Relaxed structures: Sn5Ge2Si5

One point defect at a time was put into Sn5Ge2Si5: Si vacancy (next to 2 Ge, 1 Si and 1 Sn); Ge vacancy (next to 2 Si and 2 Sn); Ge-on-Sn antisite (site 2 of 5). The perfect cell has 24 atoms. Its lattice was held, and the atoms relaxed.

A neutral Si vacancy (next to 2 Ge, 1 Si and 1 Sn) in Sn5Ge2Si5 (P1), 24-atom cell, relaxed in r2SCAN:
23
Lattice="-0.0005 8.4164 0.0036 -2.4163 -4.2051 6.8961 10.9033 -2.1047 0.0095" pbc="T T T"
Sn 6.593 4.21 0.021
Si 9.127 4.203 0.648
Si 9.266 0.006 0.691
Ge 2.478 0.151 0.961
Ge 2.451 4.036 0.956
Si 4.81 0.01 1.768
Si 4.739 4.203 1.807
Si 9.509 -2.07 1.961
Si 9.536 2.07 1.96
Si 0.843 -0.027 2.756
Si 0.844 4.24 2.755
Sn 5.527 2.109 3.133
Sn 5.372 -2.102 3.19
Ge 7.979 -2.018 3.988
Ge 8.055 2.023 3.995
Sn 1.121 2.109 4.19
Sn 0.774 -2.104 4.397
Sn 3.714 2.101 5.198
Sn 3.484 -2.096 5.261
Sn 8.693 -4.194 5.5
Si 8.11 -0.001 5.468
Sn -0.412 2.102 6.52
Sn 4.297 -4.204 6.864

A neutral Si vacancy (next to 2 Ge, 1 Si and 1 Sn) in Sn5Ge2Si5 (P1), 24-atom cell, relaxed in PBEsol:
23
Lattice="0.0026 8.3449 0.0009 -2.4122 -4.1725 6.8897 10.8812 -2.0828 0.0115" pbc="T T T"
Sn 6.593 4.183 0.074
Si 9.27 0.006 0.694
Si 9.135 4.17 0.651
Ge 2.443 0.336 0.891
Ge 2.434 3.831 0.906
Si 4.77 0.032 1.745
Si 4.699 4.151 1.816
Si 9.5 -2.055 1.964
Si 9.531 2.057 1.962
Si 0.859 -0.026 2.738
Si 0.867 4.2 2.746
Sn 5.557 2.087 3.132
Sn 5.387 -2.072 3.151
Ge 7.981 -2.007 3.979
Ge 8.074 1.997 3.999
Sn 1.031 2.088 4.221
Sn 0.75 -2.083 4.401
Sn 3.471 -2.062 5.214
Sn 3.663 2.075 5.152
Sn 8.686 -4.165 5.504
Si 8.114 -0.012 5.475
Sn -0.418 2.078 6.618
Sn 4.302 -4.16 6.883

A neutral Ge vacancy (next to 2 Si and 2 Sn) in Sn5Ge2Si5 (P1), 24-atom cell, relaxed in r2SCAN:
23
Lattice="-0.0005 8.4164 0.0036 -2.4163 -4.2051 6.8961 10.9033 -2.1047 0.0095" pbc="T T T"
Si 9.058 4.204 0.638
Si 9.011 0.005 0.653
Ge 2.383 -0.028 0.934
Si 4.531 4.26 1.542
Si 4.674 0.038 1.79
Si 9.406 -2.109 1.963
Si 9.391 2.111 1.969
Si 0.81 4.226 2.436
Si 0.743 0.011 2.727
Sn 5.418 -2.165 2.983
Sn 5.428 2.242 2.977
Sn 0.939 -2.163 4.141
Ge 7.875 -2.116 4.06
Ge 7.922 2.099 4.095
Sn 0.907 2.18 4.167
Sn 3.566 2.129 5.041
Sn 3.573 -2.084 5.068
Si 8.043 -4.199 5.52
Si 8.104 -0.045 5.534
Sn -0.475 -1.788 6.652
Sn 4.089 -4.203 6.841
Sn 4.126 0.037 6.823
Sn -0.415 1.599 6.816

A neutral Ge vacancy (next to 2 Si and 2 Sn) in Sn5Ge2Si5 (P1), 24-atom cell, relaxed in PBEsol:
23
Lattice="0.0026 8.3449 0.0009 -2.4122 -4.1725 6.8897 10.8812 -2.0828 0.0115" pbc="T T T"
Sn 6.475 4.188 0.029
Si 9.033 4.168 0.645
Si 9.022 0.007 0.651
Ge 2.389 0.005 0.937
Si 4.335 4.165 1.533
Si 4.674 0.023 1.809
Si 9.39 -2.089 1.956
Si 9.414 2.09 1.958
Si 0.892 4.176 2.355
Si 0.746 -0.003 2.728
Sn 5.39 -2.217 2.957
Sn 5.452 2.237 2.973
Ge 7.863 -2.098 4.043
Sn 0.917 -2.18 4.145
Ge 7.96 2.101 4.09
Sn 0.92 2.176 4.142
Sn 3.575 2.062 5.042
Sn 3.557 -2.053 5.07
Si 8.057 -4.145 5.521
Si 8.047 -0.031 5.509
Sn -0.447 -1.67 6.721
Sn -0.441 1.658 6.742
Sn 4.096 -4.181 6.84

A neutral Ge-on-Sn antisite (site 2 of 5) in Sn5Ge2Si5 (P1), 24-atom cell, relaxed in r2SCAN:
24
Lattice="-0.0005 8.4164 0.0036 -2.4163 -4.2051 6.8961 10.9033 -2.1047 0.0095" pbc="T T T"
Si 9.013 0.001 0.663
Si 9.049 4.209 0.666
Ge 2.379 -0.083 0.914
Ge 2.398 4.289 0.918
Si 4.692 -0.022 1.729
Si 4.732 4.233 1.73
Si 9.394 -2.106 1.962
Si 9.391 2.105 1.961
Si 0.728 0.001 2.698
Si 0.731 4.208 2.698
Sn 5.412 -2.093 3.089
Sn 5.353 2.095 3.062
Sn 1.065 -2.105 4.138
Ge 7.902 -2.09 4.066
Ge 7.868 2.093 4.052
Sn 1.006 2.104 4.214
Sn 3.636 -2.103 5.165
Sn 3.61 2.113 5.17
Si 7.946 -4.209 5.478
Si 8.074 0.002 5.535
Sn -0.537 -2.101 6.403
Ge -0.54 2.107 6.405
Sn 4.1 -4.206 6.832
Sn 4.134 0.007 6.816

A neutral Ge-on-Sn antisite (site 2 of 5) in Sn5Ge2Si5 (P1), 24-atom cell, relaxed in PBEsol:
24
Lattice="0.0026 8.3449 0.0009 -2.4122 -4.1725 6.8897 10.8812 -2.0828 0.0115" pbc="T T T"
Si 9.002 0.004 0.654
Si 9.038 4.176 0.655
Ge 2.382 -0.086 0.924
Ge 2.398 4.257 0.924
Si 4.683 -0.025 1.736
Si 4.721 4.2 1.728
Si 9.366 -2.085 1.945
Si 9.369 2.088 1.946
Si 0.718 0.002 2.681
Si 0.725 4.17 2.684
Sn 5.436 -2.079 3.097
Sn 5.369 2.08 3.063
Sn 1.037 -2.086 4.136
Ge 7.919 -2.072 4.075
Ge 7.875 2.075 4.055
Sn 0.979 2.084 4.209
Sn 3.616 -2.084 5.133
Sn 3.589 2.098 5.138
Si 7.927 -4.175 5.485
Si 8.052 0.004 5.539
Sn -0.544 -2.088 6.411
Ge -0.548 2.089 6.403
Sn 4.093 -4.167 6.842
Sn 4.128 0.009 6.82
